NiGa2O4 (I4/mmm)

NiGa2O4 was modelled from MgLa2O4 (I4/mmm) by replacing La by Y, then replacing Mg by Ni, then replacing Y by Ga.

How was it computed?
VASP relaxed the cell in r2SCAN, with PBE PAW potentials (O, Ni, Ga_d), a 520 eV cutoff, Gaussian smearing of 0.1 eV. A copy was also relaxed with PBEsol (VASP) and the machine-learned potential PET-OMat-S.

Computing times, on virtual CPUs of a shared Intel Xeon server
Method | k-points | One run
r2SCAN (VASP) | 11×11×11 | 4.4 min on 8 CPUs
PBEsol (VASP) | 11×11×11 | 3.3 min on 2 CPUs
r2SCAN+rVV10 (VASP) | 11×11×11 | 10 min on 4 CPUs
PET-OMat-S | n/a | under 1 s on 1 CPU
One run is the wall time to compute the 7-atom cell from scratch, at fixed geometry with those k-points, plus any analysis of its bands, orbitals and charges, which differs between methods.

A machine-learned potential finds that this structure, once disturbed, distorts and gains at least 568 meV per atom. r2SCAN tends to overstate a metal's moments. r2SCAN often misses the gap of magnetic compounds like this one. The density of states is a broadened average over interpolated bands, and can be 20% or more from the value at the Fermi level itself. The spins were started parallel, and another order may lie lower.

Where are the atoms?
Tetragonal, I4/mmm (No. 139), with a = 3.785 Å, c = 10.169 Å
O 4c (0, 1/2, 0), 4e (0, 0, 0.1929)
Ni 2a (0, 0, 0)
Ga 4e (0, 0, 0.3655)

What does the calculation predict?
Method | Formation energy (eV/atom) | Spin moment per atom (μB) | Volume per atom (Å³) | Density of states at E_F (states/eV per atom)
r2SCAN | −1.034 | 0.24 | 10.41 | 0.13
PBEsol | n/a | 0.05 | n/a | 0.32
PET-OMat-S | n/a | n/a | 10.84 | n/a

It has no band gap in r2SCAN, and the states at the Fermi level are mainly O p and Ni d.

What has been measured?
A sample of this composition has been made, with a cell that fits Fd-3m (quoted by Egbo et al., 2025).

What is known of its stability?
At 0 K, PET-OMat-S finds it unstable, with imaginary vibration at the zone centre (down to 289i cm⁻¹).